Relaxed structures: CaNiGe

In CaNiGe, one Ge atom in 8 was replaced by Ga or In. All runs used one cell of 24 atoms, in which the atoms and the lattice relaxed.

CaNiGe (P4/nmm), relaxed in r2SCAN (our DFT code):
{"group": "P4/nmm", "origin": 2, "cell": {"a": 4.165, "c": 6.6}, "sites": [["Ca", "2c", 0.25, 0.25, 0.3202], ["Ge", "2c", 0.25, 0.25, 0.8167], ["Ni", "2a", 0.25, 0.75, 0]]}

CaNiGe (P4/nmm), relaxed in PBEsol (our DFT code):
{"group": "P4/nmm", "origin": 2, "cell": {"a": 4.128, "c": 6.574}, "sites": [["Ca", "2c", 0.25, 0.25, 0.3219], ["Ge", "2c", 0.25, 0.25, 0.8157], ["Ni", "2a", 0.25, 0.75, 0]]}

CaNiGe (P4/nmm), relaxed in vdW-DF2 (VASP):
{"group": "P4/nmm", "origin": 2, "cell": {"a": 4.328, "c": 6.627}, "sites": [["Ca", "2c", 0.25, 0.25, 0.3157], ["Ge", "2c", 0.25, 0.25, 0.8053], ["Ni", "2a", 0.25, 0.75, 0]]}

CaNiGe (P4/nmm), relaxed in r2SCAN+rVV10 (our DFT code):
{"group": "P4/nmm", "origin": 2, "cell": {"a": 4.147, "c": 6.569}, "sites": [["Ca", "2c", 0.25, 0.25, 0.3214], ["Ge", "2c", 0.25, 0.25, 0.8156], ["Ni", "2a", 0.25, 0.75, 0]]}

CaNiGe (P4/nmm), relaxed in HSE06 (our DFT code):
{"group": "P4/nmm", "origin": 2, "cell": {"a": 4.203, "c": 6.576}, "sites": [["Ca", "2c", 0.25, 0.25, 0.3216], ["Ge", "2c", 0.25, 0.25, 0.8241], ["Ni", "2a", 0.25, 0.75, 0]]}

Ga substituting for Ge in CaNiGe (P4/nmm), 1 in 8, relaxed in r2SCAN (our DFT code):
{"group": "I4mm", "cell": {"a": 8.332, "c": 13.259}, "sites": [["Ca", "2a", 0, 0, 0.1575], ["Ca", "2a", 0, 0, 0.6599], ["Ca", "4b", 0, 0.5, 0.1607], ["Ca", "8c", 0.2497, 0.2497, 0.8401], ["Ga", "2a", 0, 0, 0.4152], ["Ge", "2a", 0, 0, 0.9075], ["Ge", "4b", 0, 0.5, 0.4055], ["Ge", "8c", 0.2495, 0.2495, 0.591], ["Ni", "8d", 0, 0.2504, 0.9992], ["Ni", "8d", 0, 0.2573, 0.5016]]}

Ga substituting for Ge in CaNiGe (P4/nmm), 1 in 8, relaxed in PBEsol (our DFT code):
{"group": "I4mm", "cell": {"a": 8.263, "c": 13.187}, "sites": [["Ca", "2a", 0, 0, 0.1588], ["Ca", "2a", 0, 0, 0.6605], ["Ca", "4b", 0, 0.5, 0.1613], ["Ca", "8c", 0.2496, 0.2496, 0.8393], ["Ga", "2a", 0, 0, 0.4139], ["Ge", "2a", 0, 0, 0.9071], ["Ge", "4b", 0, 0.5, 0.4054], ["Ge", "8c", 0.2497, 0.2497, 0.5915], ["Ni", "8d", 0, 0.2503, 0.9993], ["Ni", "8d", 0, 0.2568, 0.5015]]}

Ga substituting for Ge in CaNiGe (P4/nmm), 1 in 8, relaxed in vdW-DF2 (VASP):
{"group": "I4mm", "cell": {"a": 8.663, "c": 13.285}, "sites": [["Ca", "2a", 0, 0, 0.1557], ["Ca", "2a", 0, 0, 0.6576], ["Ca", "4b", 0, 0.5, 0.1582], ["Ca", "8c", 0.2493, 0.2493, 0.8423], ["Ga", "2a", 0, 0, 0.408], ["Ge", "2a", 0, 0, 0.9013], ["Ge", "4b", 0, 0.5, 0.4005], ["Ge", "8c", 0.2494, 0.2494, 0.5968], ["Ni", "8d", 0, 0.2495, 0.9993], ["Ni", "8d", 0, 0.2563, 0.5015]]}

Ga substituting for Ge in CaNiGe (P4/nmm), 1 in 8, relaxed in r2SCAN+rVV10 (our DFT code):
{"group": "I4mm", "cell": {"a": 8.298, "c": 13.187}, "sites": [["Ca", "2a", 0, 0, 0.1585], ["Ca", "2a", 0, 0, 0.6605], ["Ca", "4b", 0, 0.5, 0.1612], ["Ca", "8c", 0.2496, 0.2496, 0.8394], ["Ga", "2a", 0, 0, 0.4141], ["Ge", "2a", 0, 0, 0.9068], ["Ge", "4b", 0, 0.5, 0.4054], ["Ge", "8c", 0.2496, 0.2496, 0.5916], ["Ni", "8d", 0, 0.2501, 0.9993], ["Ni", "8d", 0, 0.2566, 0.5015]]}

Ga substituting for Ge in CaNiGe (P4/nmm), 1 in 8, relaxed in HSE06 (our DFT code):
{"group": "I4mm", "cell": {"a": 8.42, "c": 13.202}, "sites": [["Ca", "2a", 0, 0, 0.1571], ["Ca", "2a", 0, 0, 0.662], ["Ca", "4b", 0, 0.5, 0.1613], ["Ca", "8c", 0.25, 0.25, 0.8394], ["Ga", "2a", 0, 0, 0.4227], ["Ge", "2a", 0, 0, 0.9102], ["Ge", "4b", 0, 0.5, 0.4082], ["Ge", "8c", 0.2492, 0.2492, 0.5868], ["Ni", "8d", 0, 0.2496, 0.9985], ["Ni", "8d", 0, 0.2606, 0.5026]]}

In substituting for Ge in CaNiGe (P4/nmm), 1 in 8, relaxed in r2SCAN (our DFT code):
{"group": "I4mm", "cell": {"a": 8.378, "c": 13.391}, "sites": [["Ca", "2a", 0, 0, 0.1543], ["Ca", "2a", 0, 0, 0.659], ["Ca", "4b", 0, 0.5, 0.164], ["Ca", "8c", 0.2467, 0.2467, 0.8406], ["Ge", "2a", 0, 0, 0.9053], ["Ge", "4b", 0, 0.5, 0.3986], ["Ge", "8c", 0.2476, 0.2476, 0.5887], ["In", "2a", 0, 0, 0.4197], ["Ni", "8d", 0, 0.2471, 0.998], ["Ni", "8d", 0, 0.2834, 0.5068]]}

In substituting for Ge in CaNiGe (P4/nmm), 1 in 8, relaxed in PBEsol (our DFT code):
{"group": "I4mm", "cell": {"a": 8.315, "c": 13.292}, "sites": [["Ca", "2a", 0, 0, 0.1557], ["Ca", "2a", 0, 0, 0.6592], ["Ca", "4b", 0, 0.5, 0.1643], ["Ca", "8c", 0.2464, 0.2464, 0.8396], ["Ge", "2a", 0, 0, 0.9059], ["Ge", "4b", 0, 0.5, 0.399], ["Ge", "8c", 0.2483, 0.2483, 0.5895], ["In", "2a", 0, 0, 0.4176], ["Ni", "8d", 0, 0.248, 0.9983], ["Ni", "8d", 0, 0.2806, 0.5064]]}

In substituting for Ge in CaNiGe (P4/nmm), 1 in 8, relaxed in vdW-DF2 (VASP):
{"group": "I4mm", "cell": {"a": 8.726, "c": 13.369}, "sites": [["Ca", "2a", 0, 0, 0.1516], ["Ca", "2a", 0, 0, 0.6558], ["Ca", "4b", 0, 0.5, 0.1608], ["Ca", "8c", 0.2448, 0.2448, 0.8427], ["Ge", "2a", 0, 0, 0.9002], ["Ge", "4b", 0, 0.5, 0.3974], ["Ge", "8c", 0.2477, 0.2477, 0.5955], ["In", "2a", 0, 0, 0.405], ["Ni", "8d", 0, 0.2473, 0.9991], ["Ni", "8d", 0, 0.2755, 0.5056]]}

In substituting for Ge in CaNiGe (P4/nmm), 1 in 8, relaxed in r2SCAN+rVV10 (our DFT code):
{"group": "I4mm", "cell": {"a": 8.342, "c": 13.322}, "sites": [["Ca", "2a", 0, 0, 0.1551], ["Ca", "2a", 0, 0, 0.6594], ["Ca", "4b", 0, 0.5, 0.1645], ["Ca", "8c", 0.2468, 0.2468, 0.8399], ["Ge", "2a", 0, 0, 0.9048], ["Ge", "4b", 0, 0.5, 0.3981], ["Ge", "8c", 0.2478, 0.2478, 0.5893], ["In", "2a", 0, 0, 0.4192], ["Ni", "8d", 0, 0.2472, 0.998], ["Ni", "8d", 0, 0.2832, 0.5068]]}

In substituting for Ge in CaNiGe (P4/nmm), 1 in 8, relaxed in HSE06 (our DFT code):
{"group": "I4mm", "cell": {"a": 8.374, "c": 13.587}, "sites": [["Ca", "2a", 0, 0, 0.1521], ["Ca", "2a", 0, 0, 0.6647], ["Ca", "4b", 0, 0.5, 0.1664], ["Ca", "8c", 0.2486, 0.2486, 0.8412], ["Ge", "2a", 0, 0, 0.9044], ["Ge", "4b", 0, 0.5, 0.3946], ["Ge", "8c", 0.2452, 0.2452, 0.5841], ["In", "2a", 0, 0, 0.4337], ["Ni", "8d", 0, 0.2441, 0.9967], ["Ni", "8d", 0, 0.2972, 0.5087]]}
